Crystal record: AuVO4 (C2/c)

The starting structure is that of AuAsO4 (C2/c), with As replaced by V.

VASP relaxed the atoms and the lattice in PBE+U, with PBE PAW potentials (O, V_pv, Au), a 520 eV cutoff, Gaussian smearing of 0.05 eV, U = 3.25 eV on V d and 5×5×3 k-points along the computed cell's own vectors. r2SCAN was run once at that geometry, with no U, from the same starting spins. The spins are collinear and spin–orbit coupling is left out, so no moment has an orbital part. An atom's moment is the part within a sphere round it, so the atoms' moments needn't add up to the cell's.

Computing times, on virtual CPUs of a shared server
Method | k-points | Work | Runs | Total CPU time
PBE+U (VASP) | 5×5×3 | 1 cell of 12 atoms, relaxed | 19 | 4.5 h
r2SCAN (VASP) | 5×5×3 | 1 cell of 12 atoms, fixed geometry | 1 | 16 min
A total includes any relaxation, mostly from another method's geometry, and further runs for band edges, spin states, other properties or references, whose cells and meshes can differ.

The atoms moved far, or the cell changed much in shape, as it relaxed. So its bonds may not be those of the starting structure. The PBE+U formation energy is against the pure elements, each relaxed by the same method but with no U on V. It includes the fitted corrections of Wang et al. (2021) that the Materials Project uses: −0.687 eV for each O and −1.700 eV for each V. In a test on known compounds, such values lay typically 0.05 eV per atom from measured enthalpies, and over 0.18 in one case of ten. It doesn't show whether the crystal is stable against other compounds.

The crystal is monoclinic (C2/c). Its 12-atom cell in extended XYZ format, in Å:
12
Lattice="4.514 -2.568 0.2157 4.514 2.568 0.2157 -0.5033 0 9.1048" pbc="T T T"
O 5.035 -1.462 1.249
O 3.742 -1.462 3.735
O 3.49 1.462 8.287
O 4.783 1.462 5.802
O 3.141 1.589 1.847
O 5.636 1.589 3.136
O 5.384 -1.589 7.689
O 2.889 -1.589 6.4
V 4.388 -2.508 2.492
V 4.137 2.508 7.044
Au 2.005 -1.284 4.66
Au 2.257 1.284 0.108

Spin moments in μB, in the same order of atoms:
PBE+U: 0.00 0.00 0.00 0.00 0.00 0.00 0.00 0.00 0.00 0.00 0.00 0.00
r2SCAN: 0.00 0.00 0.00 0.00 0.00 0.00 0.00 0.00 0.00 0.00 0.00 0.00

Property | Method and value
Net spin moment of the 12-atom cell | PBE+U gives 0.00 μB, r2SCAN gives 0.00 μB
Formation energy | PBE+U gives −1.549 eV/atom
Volume | PBE+U gives 17.64 Å³ per atom

In PBE+U the state given has no atom with a moment of 0.1 μB or more, and a gap at the computed k-points. Its spins started with sizes of 3 μB on V. The crystal was first relaxed from a start with parallel spins, and two other patterns of signs were then tried at that geometry. Both ended with much the same moments as the first. An order that wasn't tried may lie lower. The relaxation kept the symmetry of the atoms and their starting spins. Any distortions of under 0.02 Å were then averaged out.